Relaxed structures: W3MoSSe7

One point defect at a time was put into W3MoSSe7: S-on-Se antisite (site 7 of 7); W vacancy (site 3 of 3). The perfect cell has 36 atoms. Its lattice was held, and the atoms relaxed.

A neutral S-on-Se antisite (site 7 of 7) in W3MoSSe7 (P3m1), 36-atom cell, relaxed in PBE+D3(BJ) (VASP):
{"group": "P31m", "cell": {"a": 5.652, "c": 25.399}, "sites": [["Mo", "3c", 0, 0.3289, 0.6263], ["S", "1a", 0, 0, 0.5666], ["S", "3c", 0, 0.3335, 0.8102], ["Se", "1a", 0, 0, 0.0571], ["Se", "1a", 0, 0, 0.1904], ["Se", "1a", 0, 0, 0.6938], ["Se", "2b", "1/3", "2/3", 0.0571], ["Se", "2b", "1/3", "2/3", 0.1904], ["Se", "2b", "1/3", "2/3", 0.5603], ["Se", "2b", "1/3", "2/3", 0.6922], ["Se", "3c", 0, 0.3326, 0.4432], ["Se", "3c", 0, 0.3333, 0.9374], ["Se", "3c", 0, 0.3336, 0.3098], ["W", "1a", 0, 0, 0.3764], ["W", "1a", 0, 0, 0.8702], ["W", "2b", "1/3", "2/3", 0.3765], ["W", "2b", "1/3", "2/3", 0.8703], ["W", "3c", 0, 0.3333, 0.1237]]}

A neutral W vacancy (site 3 of 3) in W3MoSSe7 (P3m1), 36-atom cell, relaxed in PBE+D3(BJ) (VASP):
{"group": "P31m", "cell": {"a": 5.652, "c": 25.399}, "sites": [["Mo", "3c", 0, 0.3337, 0.6289], ["S", "3c", 0, 0.3442, 0.8095], ["Se", "1a", 0, 0, 0.0574], ["Se", "1a", 0, 0, 0.1907], ["Se", "1a", 0, 0, 0.5628], ["Se", "1a", 0, 0, 0.6951], ["Se", "2b", "1/3", "2/3", 0.0574], ["Se", "2b", "1/3", "2/3", 0.1909], ["Se", "2b", "1/3", "2/3", 0.5627], ["Se", "2b", "1/3", "2/3", 0.6952], ["Se", "3c", 0, 0.3333, 0.3098], ["Se", "3c", 0, 0.3333, 0.4431], ["Se", "3c", 0, 0.3339, 0.9345], ["W", "1a", 0, 0, 0.3764], ["W", "2b", "1/3", "2/3", 0.3764], ["W", "2b", "1/3", "2/3", 0.8655], ["W", "3c", 0, 0.3338, 0.1242]]}
